Relaxed structures: Mo2SeTe3

Sheets with different numbers of (001) layers were taken from layered Mo2SeTe3, stacked as in the bulk. Indices refer to the conventional cell of the ordered crystal (Pm). Each sheet stands free in vacuum, and its atoms and in-plane lattice relaxed.

Mo2SeTe3 (Pm), relaxed in r2SCAN+D3(BJ):
{"group": "Pm", "cell": {"a": 6.3, "b": 3.41, "c": 6.96, "beta": 90.89}, "sites": [["Mo", "1a", 0.9994, 0, 0.0003], ["Mo", "1b", 0.6393, 0.5, 0.9743], ["Se", "1b", 0.9073, 0.5, 0.248], ["Te", "1a", 0.3926, 0, 0.2051], ["Te", "1a", 0.7344, 0, 0.6922], ["Te", "1b", 0.2475, 0.5, 0.7725]]}

Mo2SeTe3 (Pm), relaxed in rVV10:
{"group": "Pm", "cell": {"a": 6.413, "b": 3.472, "c": 6.942, "beta": 90.92}, "sites": [["Mo", "1a", 0.9989, 0, 0.0005], ["Mo", "1b", 0.64, 0.5, 0.9744], ["Se", "1b", 0.9083, 0.5, 0.2532], ["Te", "1a", 0.3926, 0, 0.209], ["Te", "1a", 0.7338, 0, 0.6868], ["Te", "1b", 0.247, 0.5, 0.7686]]}

A sheet of Mo2SeTe3 (Pm), 1 layer, relaxed in r2SCAN+D3(BJ):
6
Lattice="3.3986 0 0 0 6.2903 0 0 0 16.9322" pbc="T T F"
Se 1.699 5.665 6.521
Te 0 2.455 6.819
Mo 0 6.287 8.256
Mo 1.699 4.026 8.441
Te 1.699 1.582 9.839
Te 0 4.659 10.415

A sheet of Mo2SeTe3 (Pm), 1 layer, relaxed in rVV10:
6
Lattice="3.4356 0 0 0 6.3856 0 0 0 16.9322" pbc="T T F"
Se 1.718 5.745 6.484
Te 0 2.492 6.787
Mo 0 6.378 8.253
Mo 1.718 4.09 8.443
Te 1.718 1.607 9.87
Te 0 4.737 10.455

A sheet of Mo2SeTe3 (Pm), 2 layers, relaxed in r2SCAN+D3(BJ):
12
Lattice="3.4014 0 0 0 6.2959 0 0 0 23.877" pbc="T T F"
Se 1.701 5.682 6.489
Te 0 2.468 6.787
Mo 0 0.008 8.221
Mo 1.701 4.04 8.408
Te 1.701 1.594 9.81
Te 0 4.672 10.373
Se 1.701 5.8 13.509
Te 0 2.564 13.802
Mo 0 0.112 15.238
Mo 1.701 4.142 15.413
Te 1.701 1.699 16.818
Te 0 4.774 17.387

A sheet of Mo2SeTe3 (Pm), 2 layers, relaxed in rVV10:
12
Lattice="3.4517 0 0 0 6.3924 0 0 0 23.877" pbc="T T F"
Se 1.726 5.758 6.441
Te 0 2.502 6.746
Mo 0 6.39 8.205
Mo 1.726 4.099 8.4
Te 1.726 1.61 9.825
Te 0 4.741 10.401
Se 1.726 5.895 13.484
Te 0 2.609 13.785
Mo 0 0.116 15.246
Mo 1.726 4.215 15.426
Te 1.726 1.73 16.858
Te 0 4.858 17.436

A sheet of Mo2SeTe3 (Pm), 3 layers, relaxed in r2SCAN+D3(BJ):
18
Lattice="3.4029 0 0 0 6.3003 0 0 0 30.8218" pbc="T T F"
Se 1.701 5.664 6.472
Te 0 2.448 6.77
Mo 0 6.287 8.204
Mo 1.701 4.021 8.391
Te 1.701 1.573 9.791
Te 0 4.653 10.355
Se 1.701 5.82 13.475
Te 0 2.579 13.771
Mo 0 0.128 15.203
Mo 1.701 4.158 15.378
Te 1.701 1.716 16.788
Te 0 4.788 17.344
Se 1.701 5.948 20.471
Te 0 2.709 20.767
Mo 0 0.256 22.2
Mo 1.701 4.289 22.375
Te 1.701 1.845 23.779
Te 0 4.921 24.348

A sheet of Mo2SeTe3 (Pm), 3 layers, relaxed in rVV10:
18
Lattice="3.4571 0 0 0 6.4009 0 0 0 30.8218" pbc="T T F"
Se 1.729 5.742 6.431
Te 0 2.481 6.738
Mo 0 6.374 8.193
Mo 1.729 4.08 8.389
Te 1.729 1.587 9.81
Te 0 4.721 10.387
Se 1.729 5.914 13.44
Te 0 2.62 13.743
Mo 0 0.125 15.199
Mo 1.729 4.228 15.379
Te 1.729 1.74 16.814
Te 0 4.866 17.381
Se 1.729 6.053 20.442
Te 0 2.762 20.748
Mo 0 0.265 22.202
Mo 1.729 4.37 22.383
Te 1.729 1.881 23.812
Te 0 5.013 24.391
